Crystal record: Zr2Rh4NiPd (Cmmm)

This crystal was modelled from TiRh2Ni (P4/mmm) by replacing 50% of the Ni by Pd in an ordered pattern, then replacing Ti by Zr.

Structure relaxed by PBEsol in the program VASP. Relaxed separately: the machine-learned potential PET-OMat-S.

Computing times, on virtual CPUs of a shared AMD EPYC server
Method | k-points | One run
PBEsol (VASP) | 7×7×10 | 1.7 min on 6 CPUs
r2SCAN (VASP) | 7×7×10 | 4.6 min on 8 CPUs
PET-OMat-S | n/a | under 1 s on 1 CPU
One run is the wall time to compute the 8-atom cell from scratch, at fixed geometry with those k-points, plus any analysis of its bands, orbitals and charges, which differs between methods.

The properties listed below are for a state with no moment on Ni. The density of states is a broadened average over interpolated bands, and can be 20% or more from the value at the Fermi level itself.

The crystal is orthorhombic (Cmmm). Its primitive cell in extended XYZ format, in Å:
8
Lattice="-3.9341 0 -3.8123 3.9341 0 -3.8123 0 -3.9127 0" pbc="T T T"
Zr 3.899 0 -3.812
Zr 0.035 0 -3.812
Pd -1.967 -1.956 -3.812
Ni 1.967 -1.956 -3.812
Rh 0 -1.956 -5.718
Rh 0 -1.956 -1.906
Rh 1.967 0 -5.673
Rh 1.967 0 -1.951

Formation energy (eV/atom): PBEsol gives −0.666, PET-OMat-S gives −0.661
Volume per atom (Å³): PBEsol gives 14.67, PET-OMat-S gives 15.24
Bulk modulus (GPa): PET-OMat-S gives 196
Density of states at E_F (states/eV per atom): PBEsol gives 1.01

It has no band gap in PBEsol.

At 0 K, PET-OMat-S finds no imaginary vibration in a supercell of 64 atoms.